Crystal record: In4Se3S (Pm-3m)

This crystal was derived from InTe (Fm-3m) by replacing Te by Se, then replacing 25% of the Se by S in an ordered pattern.

How was it computed?
Our DFT code relaxed the cell in r2SCAN, with our DFT code's soft PAW datasets, plane waves to 500 eV, Gaussian smearing of 0.1 eV. A copy was also relaxed with PBEsol (our DFT code) and the machine-learned potential PET-MAD-S 1.6.

Computing times, on virtual CPUs of a shared Intel Xeon (Granite Rapids) server
Method | k-points | One run
r2SCAN (our DFT code) | 7×7×7 | 94 s on 1 CPU
PBEsol (our DFT code) | 7×7×7 | 58 s on 1 CPU
SCAN (VASP) | 7×7×7 | not given
PET-MAD-S 1.6 | n/a | under 1 s on 1 CPU
One run is the wall time to compute the 8-atom cell from scratch, at fixed geometry with those k-points, plus any analysis of its bands, orbitals and charges, which differs between methods.

The formation energy's elemental references include the S8 molecule. The density of states is a broadened average over interpolated bands, and can be 20% or more from the value at the Fermi level itself. The k-mesh alone can make changes of about 3% in the density of states, so its trend here is hardly resolved.

Where are the atoms?
The crystal is cubic (Pm-3m). Its primitive cell in POSCAR format:
In4Se3S
1.0
5.8154 0 0
0 -5.8154 0
0 0 -5.8154
In S Se
4 1 3
Direct
0 0 0
0 0.5 0.5
0.5 0 0.5
0.5 0.5 0
0.5 0.5 0.5
0.5 0 0
0 0.5 0
0 0 0.5

What is known of its stability?
At 0 K, r2SCAN finds no imaginary vibration at the zone centre, though PET-MAD-S 1.6 finds it unstable, with imaginary vibration in a supercell of 64 atoms (down to 91i cm⁻¹). Its r2SCAN energy of mixing from InSe and InS in the Fm-3m structure is +7 meV/atom.

What does the calculation predict?
Formation energy (eV/atom): r2SCAN gives −0.535, PBEsol gives −0.430, PET-MAD-S 1.6 gives −0.555
Volume per atom (Å³): r2SCAN gives 24.58, PBEsol gives 23.93, PET-MAD-S 1.6 gives 24.58
Bulk modulus (GPa): PBEsol gives 60, PET-MAD-S 1.6 gives 54
Density of states within 0.4 eV of E_F (states/eV per atom): r2SCAN gives 0.43, PBEsol gives 0.45

It has no band gap in r2SCAN, and the states at the Fermi level are mainly In s and Se p.